Orthorhombic HfPd6Ag from first principles

This crystal was modelled from HfPd6Ag (P4/mmm) by rearranging the Ag and Hf atoms into a pattern of space group Amm2.

The geometry is from r2SCAN (VASP, 450 eV cutoff) under symmetry constraints. Values from PBEsol (VASP) and the machine-learned potential PET-OMat-S follow a separate relaxation.

Computing times, on virtual CPUs of a shared Intel Xeon server
Method | k-points | One run
r2SCAN (VASP) | 6×4×6 | not given
r2SCAN (GPAW) | 6×4×6 | 39 min on 8 CPUs
PBEsol (VASP) | 6×4×6 | not given
PET-OMat-S | n/a | under 1 s on 1 CPU
One run is the wall time to compute the 24-atom cell from scratch, at fixed geometry with those k-points, plus any analysis of its bands, orbitals and charges, which differs between methods.

The density of states is a broadened average over interpolated bands, and can be 20% or more from the value at the Fermi level itself. The k-mesh alone can make changes of about 3% in the density of states, so its trend here is hardly resolved.

data_HfPd6Ag
_symmetry_space_group_name_H-M 'Amm2'
_symmetry_Int_Tables_number 38
_cell_length_a 7.917
_cell_length_b 5.629
_cell_length_c 16.897
_cell_angle_alpha 90
_cell_angle_beta 90
_cell_angle_gamma 90
loop_
_atom_site_label
_atom_site_fract_x
_atom_site_fract_y
_atom_site_fract_z
Pd1 0 0 0.5008
Pd2 0 0 0.8314
Pd3 0 0 0.1693
Pd4 0.5 0 0.5013
Pd5 0.5 0 0.8304
Pd6 0.5 0 0.1662
Pd7 0.2459 0.249 0.4156
Pd8 0.2491 0.2511 0.2494
Pd9 0.2487 0.252 0.0851
Ag1 0.5 0 0.9994
Ag2 0.5 0 0.3347
Hf1 0.5 0 0.6629
Ag3 0 0 0.9996
Hf2 0 0 0.3357
Hf3 0 0 0.6677

At 0 K, PET-OMat-S finds no imaginary vibration in a supercell of 48 atoms. In r2SCAN another ordering, of space group Cmmm, lies 6 meV/atom lower.

Property | r2SCAN | PBEsol | PET-OMat-S
Formation energy (eV/atom) | −0.485 | −0.473 | −0.480
Volume per atom (Å³) | 15.69 | 15.26 | 16.05
Bulk modulus (GPa) | n/a | n/a | 150
Density of states within 0.4 eV of E_F (states/eV per atom) | 0.74 | 0.80 | n/a

It has no band gap in r2SCAN, and the states at the Fermi level are mainly Pd d.